Orthorhombic Hf2RuNi from first principles

This crystal was modelled from Hf2RuNi (P4/mmm; itself made from CoFe by substitution) by rearranging the Ni and Ru atoms into a pattern of space group Immm.

Method
Structure relaxed by PBE in the program VASP. Relaxed separately: the machine-learned potential PET-OMat-S.

Computing times, on virtual CPUs of a shared server
Method | k-points | One run
PBE (VASP) | 5×5×5 | 3.2 min on 8 CPUs
PET-OMat-S | n/a | under 1 s on 1 CPU
One run is the wall time to compute the 16-atom cell from scratch, at fixed geometry with those k-points, plus any analysis of its bands, orbitals and charges, which differs between methods.

The density of states is a broadened average over interpolated bands, and can be 20% or more from the value at the Fermi level itself. The properties listed below are for a state with no moment on Ni.

Structure
The crystal is orthorhombic (Immm). Its primitive cell in fractional coordinates:
a, b, c = 6.423, 6.383, 7.909 Å; α, β, γ = 113.8°, 66.04°, 90°
Ni 0 0 0.5
Ni 0 0.5 0.5
Ni 0.2564 0.7436 0.9871
Ni 0.7436 0.2564 0.0129
Ru 0.5 0 0.5
Ru 0.5 0.5 0.5
Ru 0.2518 0.2482 0.9964
Ru 0.7482 0.7518 0.0036
Hf 0.6277 0.3743 0.7498
Hf 0.6277 0.8755 0.7498
Hf 0.1224 0.3743 0.7498
Hf 0.1224 0.8755 0.7498
Hf 0.8776 0.1245 0.2502
Hf 0.8776 0.6257 0.2502
Hf 0.3723 0.1245 0.2502
Hf 0.3723 0.6257 0.2502

Stability
At 0 K, PET-OMat-S finds it unstable, with imaginary vibration at the zone centre (down to 46i cm⁻¹). In PBE another ordering, of space group P4/mmm, lies 16 meV/atom lower.

Properties
Property | Method and value
Formation energy (eV/atom) | PBE gives −0.573, PET-OMat-S gives −0.574
Volume per atom (Å³) | PBE gives 16.62, PET-OMat-S gives 16.60
Bulk modulus (GPa) | PET-OMat-S gives 168
Density of states within 0.4 eV of E_F (states/eV per atom) | PBE gives 0.77

It has no band gap in PBE, and the states at the Fermi level are mainly Hf d and Ni d.